Relaxed structures: SnSiO4

Biaxial strain was applied to SnSiO4 in the (010) plane. Positive strain is tensile. Indices refer to the conventional cell of the ordered crystal (P2). The atoms and the rest of the lattice relaxed, so that the only stress is the imposed one.

SnSiO4 (P2), +0.8% biaxial strain in the (010) plane, relaxed in PBEsol:
{"group": "P2", "cell": {"a": 5.785, "b": 5.231, "c": 8.468, "beta": 98.12}, "sites": [["O", "2e", 0.0285, 0.7731, 0.6801], ["O", "2e", 0.1125, 0.2629, 0.1532], ["O", "2e", 0.2165, 0.6143, 0.9562], ["O", "2e", 0.2854, 0.2034, 0.4945], ["O", "2e", 0.383, 0.0484, 0.8299], ["O", "2e", 0.473, 0.6112, 0.7095], ["Si", "1a", 0, 0.4341, 0], ["Si", "2e", 0.2793, 0.7594, 0.7979], ["Sn", "1b", 0, 0.0023, 0.5], ["Sn", "2e", 0.4212, 0.2591, 0.289]]}

SnSiO4 (P2), +1.6% biaxial strain in the (010) plane, relaxed in PBEsol:
{"group": "P2", "cell": {"a": 5.831, "b": 5.187, "c": 8.536, "beta": 98.12}, "sites": [["O", "2e", 0.0312, 0.7716, 0.6784], ["O", "2e", 0.1138, 0.2617, 0.1515], ["O", "2e", 0.2137, 0.6159, 0.9544], ["O", "2e", 0.2858, 0.202, 0.4924], ["O", "2e", 0.3809, 0.0514, 0.8284], ["O", "2e", 0.4735, 0.6113, 0.7114], ["Si", "1a", 0, 0.4344, 0], ["Si", "2e", 0.2784, 0.7594, 0.7972], ["Sn", "1b", 0, 0.004, 0.5], ["Sn", "2e", 0.4184, 0.2574, 0.2882]]}

SnSiO4 (P2), +2.4% biaxial strain in the (010) plane, relaxed in PBEsol:
{"group": "P2", "cell": {"a": 5.877, "b": 5.144, "c": 8.603, "beta": 98.12}, "sites": [["O", "2e", 0.0342, 0.7702, 0.6767], ["O", "2e", 0.1148, 0.2606, 0.1498], ["O", "2e", 0.2109, 0.6179, 0.9527], ["O", "2e", 0.2859, 0.2004, 0.4901], ["O", "2e", 0.3792, 0.0542, 0.8269], ["O", "2e", 0.4741, 0.6111, 0.7133], ["Si", "1a", 0, 0.4352, 0], ["Si", "2e", 0.2777, 0.7594, 0.7964], ["Sn", "1b", 0, 0.0056, 0.5], ["Sn", "2e", 0.4153, 0.2557, 0.2872]]}

SnSiO4 (P2), +2.4% biaxial strain in the (010) plane, other dimensions held, relaxed in PBEsol:
{"group": "P2", "cell": {"a": 5.877, "b": 5.274, "c": 8.603, "beta": 98.12}, "sites": [["O", "2e", 0.0351, 0.78, 0.6776], ["O", "2e", 0.1146, 0.2729, 0.1496], ["O", "2e", 0.2107, 0.6215, 0.9518], ["O", "2e", 0.2854, 0.1982, 0.4894], ["O", "2e", 0.3915, 0.0405, 0.8256], ["O", "2e", 0.4669, 0.5988, 0.7109], ["Si", "1a", 0, 0.4438, 0], ["Si", "2e", 0.2801, 0.7571, 0.7951], ["Sn", "1b", 0, 0.0075, 0.5], ["Sn", "2e", 0.415, 0.2554, 0.2869]]}
